Relaxed structures: Ti5Ru6Al

One point defect at a time was put into Ti5Ru6Al: Ti vacancy (site 1 of 3); H interstitial. The perfect cell has 24 atoms. Its lattice was held, and the atoms relaxed.

A neutral Ti vacancy (site 1 of 3) in Ti5Ru6Al (Immm), 24-atom cell, relaxed in r2SCAN:
{"group": "C2/m", "cell": {"a": 7.48, "b": 12.949, "c": 7.48, "beta": 109.58}, "sites": [["Al", "4i", 0.2485, 0.5, 0.2525], ["Ru", "4i", 0.1252, 0, 0.3712], ["Ru", "4i", 0.1286, 0.5, 0.8747], ["Ru", "8j", 0.1233, 0.3319, 0.3764], ["Ru", "8j", 0.1268, 0.1672, 0.8735], ["Ti", "2d", 0, 0.5, 0.5], ["Ti", "4g", 0, 0.3396, 0], ["Ti", "4h", 0, 0.1624, 0.5], ["Ti", "8j", 0.2436, 0.1658, 0.2418]]}

A neutral Ti vacancy (site 1 of 3) in Ti5Ru6Al (Immm), 24-atom cell, relaxed in PBEsol:
{"group": "C2/m", "cell": {"a": 7.437, "b": 12.869, "c": 7.437, "beta": 109.57}, "sites": [["Al", "4i", 0.2487, 0.5, 0.2521], ["Ru", "4i", 0.1252, 0, 0.3705], ["Ru", "4i", 0.1293, 0.5, 0.8746], ["Ru", "8j", 0.1232, 0.3317, 0.3764], ["Ru", "8j", 0.1264, 0.167, 0.8739], ["Ti", "2d", 0, 0.5, 0.5], ["Ti", "4g", 0, 0.3394, 0], ["Ti", "4h", 0, 0.1623, 0.5], ["Ti", "8j", 0.2436, 0.1657, 0.2419]]}

A neutral H interstitial in Ti5Ru6Al (Immm), 24-atom cell, relaxed in r2SCAN:
25
Lattice="-2.1565 -3.0559 -6.4745 2.1565 3.0559 -6.4745 4.313 -6.1118 0" pbc="T T T"
Ti 4.303 -6.112 -12.929
Ti 2.143 -3.055 -10.869
Ru 4.306 -4.598 -10.787
Ru -0.012 -1.518 -10.785
Ti 0.018 -3.059 -8.658
Ti 4.237 -3.053 -8.651
Ti 4.307 -6.109 -8.572
Ru 2.146 -4.573 -8.647
Ru 2.145 -1.539 -8.647
Al 2.142 -6.1 -6.468
Ru -0.011 -4.567 -6.479
Ru 4.307 -4.562 -6.486
Ti 2.142 -3.056 -6.47
Ru -0.011 -1.549 -6.486
Ru 4.307 -1.545 -6.479
Al 2.157 -0.012 -6.471
Ti 0 -0.001 -4.473
Ru 2.15 -4.57 -4.308
Ti -0.005 -3.065 -4.315
Ti 4.304 -3.046 -4.316
Ru 2.145 -1.538 -4.307
H 4.003 -6.112 -2.593
Ru 4.312 -4.515 -2.163
Ru -0.002 -1.597 -2.163
Ti 2.151 -3.059 -2.094

A neutral H interstitial in Ti5Ru6Al (Immm), 24-atom cell, relaxed in PBEsol:
25
Lattice="-2.1441 -3.0379 -6.4347 2.1441 3.0379 -6.4347 4.2882 -6.0758 0" pbc="T T T"
Ti 4.278 -6.076 -12.853
Ti 2.132 -3.037 -10.798
Ru 4.283 -4.571 -10.721
Ru -0.011 -1.509 -10.719
Ru 2.134 -4.547 -8.592
Ti 0.013 -3.041 -8.604
Ti 4.211 -3.035 -8.594
Ru 2.133 -1.529 -8.593
Ti 4.284 -6.072 -8.522
Al 2.132 -6.063 -6.425
Ru -0.011 -4.541 -6.439
Ru 4.284 -4.535 -6.447
Ti 2.129 -3.038 -6.43
Ru -0.01 -1.54 -6.448
Ru 4.284 -1.535 -6.438
Al 2.145 -0.013 -6.429
Ti 0.003 -0.001 -4.443
Ru 2.139 -4.542 -4.282
Ti -0.004 -3.048 -4.291
Ti 4.281 -3.028 -4.291
Ru 2.134 -1.53 -4.28
H 3.955 -6.076 -2.589
Ru 4.291 -4.485 -2.147
Ti 2.141 -3.041 -2.083
Ru 0.001 -1.591 -2.147
